Relaxed structures: C2H6Cl5SeTa

Hydrostatic pressure was applied to C2H6Cl5SeTa. The atoms and the lattice relaxed at each pressure.

C2H6Cl5SeTa (Cmc21), at 0.5 GPa, relaxed in HSE06+D3 (VASP):
{"group": "Cmc2_1", "cell": {"a": 8.039, "b": 11.925, "c": 10.719}, "sites": [["C", "8b", 0.1789, 0.4459, 0.0052], ["Cl", "4a", 0, 0.0216, 0.2529], ["Cl", "4a", 0, 0.1732, 0.984], ["Cl", "4a", 0, 0.2781, 0.3986], ["Cl", "8b", 0.2142, 0.2701, 0.6936], ["H", "8b", 0.1629, 0.382, 0.9338], ["H", "8b", 0.1731, 0.4702, 0.466], ["H", "8b", 0.2048, 0.0662, 0.5547], ["Se", "4a", 0, 0.4335, 0.1252], ["Ta", "4a", 0, 0.2066, 0.1966]]}

C2H6Cl5SeTa (Cmc21), at 0.5 GPa, relaxed in rVV10 (our DFT code):
{"group": "Cmc2_1", "cell": {"a": 7.955, "b": 11.69, "c": 10.582}, "sites": [["C", "8b", 0.1837, 0.4507, 0.0029], ["Cl", "4a", 0, 0.0132, 0.2512], ["Cl", "4a", 0, 0.1762, 0.9802], ["Cl", "4a", 0, 0.2758, 0.4091], ["Cl", "8b", 0.2071, 0.2697, 0.6977], ["H", "8b", 0.1615, 0.385, 0.9312], ["H", "8b", 0.1812, 0.4631, 0.4628], ["H", "8b", 0.1986, 0.0648, 0.5531], ["Se", "4a", 0, 0.4424, 0.1285], ["Ta", "4a", 0, 0.2065, 0.1995]]}

C2H6Cl5SeTa (Cmc21), at 0.5 GPa, relaxed in r2SCAN+D3(BJ) (our DFT code):
{"group": "Cmc2_1", "cell": {"a": 7.938, "b": 11.717, "c": 10.629}, "sites": [["C", "8b", 0.1812, 0.4484, 0.0041], ["Cl", "4a", 0, 0.0174, 0.2514], ["Cl", "4a", 0, 0.175, 0.9825], ["Cl", "4a", 0, 0.2759, 0.4045], ["Cl", "8b", 0.2098, 0.2685, 0.6955], ["H", "8b", 0.1619, 0.3824, 0.9337], ["H", "8b", 0.1759, 0.4667, 0.4635], ["H", "8b", 0.2009, 0.0645, 0.5536], ["Se", "4a", 0, 0.4384, 0.1269], ["Ta", "4a", 0, 0.2074, 0.1981]]}

C2H6Cl5SeTa (Cmc21), at 1 GPa, relaxed in HSE06+D3 (VASP):
{"group": "Cmc2_1", "cell": {"a": 7.949, "b": 11.771, "c": 10.572}, "sites": [["C", "8b", 0.1805, 0.4477, 0.0042], ["Cl", "4a", 0, 0.0192, 0.2534], ["Cl", "4a", 0, 0.1743, 0.9827], ["Cl", "4a", 0, 0.2772, 0.4037], ["Cl", "8b", 0.2114, 0.269, 0.6956], ["H", "8b", 0.163, 0.3829, 0.9321], ["H", "8b", 0.1753, 0.4674, 0.4641], ["H", "8b", 0.2017, 0.065, 0.554], ["Se", "4a", 0, 0.4363, 0.1262], ["Ta", "4a", 0, 0.207, 0.1982]]}

C2H6Cl5SeTa (Cmc21), at 1 GPa, relaxed in rVV10 (our DFT code):
{"group": "Cmc2_1", "cell": {"a": 7.9, "b": 11.566, "c": 10.486}, "sites": [["C", "8b", 0.1846, 0.4521, 0.0022], ["Cl", "4a", 0, 0.011, 0.251], ["Cl", "4a", 0, 0.1769, 0.9794], ["Cl", "4a", 0, 0.2747, 0.4126], ["Cl", "8b", 0.2056, 0.2691, 0.6991], ["H", "8b", 0.1607, 0.3861, 0.9298], ["H", "8b", 0.1833, 0.4607, 0.462], ["H", "8b", 0.1969, 0.0647, 0.5524], ["Se", "4a", 0, 0.4446, 0.1293], ["Ta", "4a", 0, 0.2066, 0.2006]]}

C2H6Cl5SeTa (Cmc21), at 1 GPa, relaxed in r2SCAN+D3(BJ) (our DFT code):
{"group": "Cmc2_1", "cell": {"a": 7.87, "b": 11.584, "c": 10.511}, "sites": [["C", "8b", 0.1825, 0.45, 0.0032], ["Cl", "4a", 0, 0.0152, 0.2517], ["Cl", "4a", 0, 0.1757, 0.9815], ["Cl", "4a", 0, 0.275, 0.4087], ["Cl", "8b", 0.2078, 0.2676, 0.6972], ["H", "8b", 0.1615, 0.3834, 0.9321], ["H", "8b", 0.1782, 0.4641, 0.4622], ["H", "8b", 0.1986, 0.064, 0.5528], ["Se", "4a", 0, 0.4409, 0.1276], ["Ta", "4a", 0, 0.2077, 0.1995]]}

C2H6Cl5SeTa (Cmc21), at 2 GPa, relaxed in HSE06+D3 (VASP):
{"group": "Cmc2_1", "cell": {"a": 7.828, "b": 11.515, "c": 10.38}, "sites": [["C", "8b", 0.1824, 0.4507, 0.0029], ["Cl", "4a", 0, 0.0148, 0.2529], ["Cl", "4a", 0, 0.1759, 0.9807], ["Cl", "4a", 0, 0.2754, 0.4104], ["Cl", "8b", 0.2078, 0.2678, 0.6984], ["H", "8b", 0.1611, 0.3854, 0.9292], ["H", "8b", 0.1797, 0.4622, 0.463], ["H", "8b", 0.1979, 0.0648, 0.5526], ["Se", "4a", 0, 0.4407, 0.1278], ["Ta", "4a", 0, 0.2073, 0.2001]]}

C2H6Cl5SeTa (Cmc21), at 2 GPa, relaxed in rVV10 (our DFT code):
{"group": "Cmc2_1", "cell": {"a": 7.811, "b": 11.372, "c": 10.339}, "sites": [["C", "8b", 0.1861, 0.4541, 0.001], ["Cl", "4a", 0, 0.0079, 0.2509], ["Cl", "4a", 0, 0.1779, 0.9785], ["Cl", "4a", 0, 0.2729, 0.4183], ["Cl", "8b", 0.2032, 0.2677, 0.7015], ["H", "8b", 0.1596, 0.3873, 0.9277], ["H", "8b", 0.1864, 0.4573, 0.4603], ["H", "8b", 0.1941, 0.0643, 0.5513], ["Se", "4a", 0, 0.4481, 0.1303], ["Ta", "4a", 0, 0.207, 0.2025]]}

C2H6Cl5SeTa (Cmc21), at 2 GPa, relaxed in r2SCAN+D3(BJ) (our DFT code):
{"group": "Cmc2_1", "cell": {"a": 7.772, "b": 11.369, "c": 10.343}, "sites": [["C", "8b", 0.1842, 0.4525, 0.9981], ["Cl", "4a", 0, 0.0117, 0.7483], ["Cl", "4a", 0, 0.177, 0.0197], ["Cl", "4a", 0, 0.2732, 0.5851], ["Cl", "8b", 0.2051, 0.2663, 0.3001], ["H", "8b", 0.1603, 0.3852, 0.0705], ["H", "8b", 0.1819, 0.4599, 0.5394], ["H", "8b", 0.1954, 0.0635, 0.4484], ["Se", "4a", 0, 0.4449, 0.8713], ["Ta", "4a", 0, 0.2081, 0.7985]]}
